Computed properties of Hf3Ta2S6Se4 (P3m1)

The starting structure is that of HfS2 (P-3m1), with 2/5 of the Hf replaced by Ta and 2/5 of the S replaced by Se in one ordered arrangement.

PBE+D3(BJ): plane-wave DFT (GPAW), gave the structure

Computing times, on virtual CPUs of a shared server
Method | k-points | One run
PBE+D3(BJ) (GPAW) | 10×10×1 | 2.1 min on 4 CPUs
r2SCAN (VASP) | 10×10×1 | not given
One run is the wall time to compute the 15-atom cell from scratch, at fixed geometry with those k-points, plus any analysis of its bands, orbitals and charges, which differs between methods.

The density of states is a broadened average over interpolated bands, and can be 20% or more from the value at the Fermi level itself. The formation energy's elemental references include the S8 molecule. The k-mesh alone can make changes of about 3% in the density of states, so its trend here is hardly resolved.

The crystal is trigonal, P3m1 (No. 156), with a = 3.541 Å, c = 29.415 Å. Its sites are S 1b (1/3, 2/3, 0.0500), 1b (1/3, 2/3, 0.2488), 1b (1/3, 2/3, 0.4505), 1c (2/3, 1/3, 0.7494), 1b (1/3, 2/3, 0.6541), 1c (2/3, 1/3, 0.9513); Se 1c (2/3, 1/3, 0.1443), 1c (2/3, 1/3, 0.3434), 1c (2/3, 1/3, 0.5470), 1b (1/3, 2/3, 0.8564); Hf 1a (0, 0, 0.4007), 1a (0, 0, 0.6043), 1a (0, 0, 0.7991); Ta 1a (0, 0, 0.0006), 1a (0, 0, 0.2001).

Formation energy (eV/atom): PBE+D3(BJ) gives −1.302
Volume per atom (Å³): PBE+D3(BJ) gives 21.30
Density of states within 0.4 eV of E_F (states/eV per atom): PBE+D3(BJ) gives 0.30

It has no band gap in PBE+D3(BJ), and the states at the Fermi level are mainly Ta d.